ScTlSeS (P2/m)

This crystal was built from ErTlTe2 (R-3m) by replacing Te by Se, then replacing Er by Sc, then making a 1 + 1 superlattice of Se and S (10-10) planes (on the ordered crystal's own axes).

How was it computed?
The geometry is from PBEsol (Quantum ESPRESSO, 45 Ry cutoff) under symmetry constraints. Single-point runs followed with G0W0@PBEsol (VASP) and SCAN (VASP). Values from the machine-learned potential PET-OMat-S follow a separate relaxation.

Computing times, on virtual CPUs of a shared server
Method | k-points | One run
PBEsol (Quantum ESPRESSO) | 7×4×4 | 2.8 min on 6 CPUs
SCAN (VASP) | 7×4×4 | not given
HSEsol (VASP) | 4×2×2 | not given
G0W0@PBEsol (VASP) | 3×2×2 | not given
PET-OMat-S | n/a | under 1 s on 1 CPU
One run is the wall time to compute the 8-atom cell from scratch, at fixed geometry with those k-points, plus any analysis of its bands, orbitals and charges, which differs between methods.

The G0W0@PBEsol gap is rough, as its k-mesh is coarse. Spin-orbit coupling is left out of the properties listed below, though the crystal holds Tl. The formation energy's elemental references include the S8 molecule.

Where are the atoms?
The crystal is monoclinic (P2/m). Its primitive cell in extended XYZ format, in Å:
8
Lattice="-3.8179 0 0 0 0.0058 -6.6056 0 -7.4973 2.2084" pbc="T T T"
S 0 -1.381 -4.411
S 0 -6.11 0.013
Se -1.909 -1.523 -1.097
Se -1.909 -5.968 -3.3
Sc 0 0 0
Sc -1.909 0.003 -3.303
Tl 0 -3.746 -2.199
Tl -1.909 -3.749 1.104

What does the calculation predict?
Property | Method and value
Band gap (eV) | PBEsol gives 0.30, G0W0@PBEsol gives 1.04, SCAN gives 0.60
Formation energy (eV/atom) | PBEsol gives −1.319, PET-OMat-S gives −1.309
Volume per atom (Å³) | PBEsol gives 23.63, PET-OMat-S gives 25.16
Bulk modulus (GPa) | PET-OMat-S gives 46

In PBEsol the gap is indirect; the valence edge is mainly Se p and S p.

What is known of its stability?
At 0 K, PET-OMat-S finds no imaginary vibration in a supercell of 32 atoms.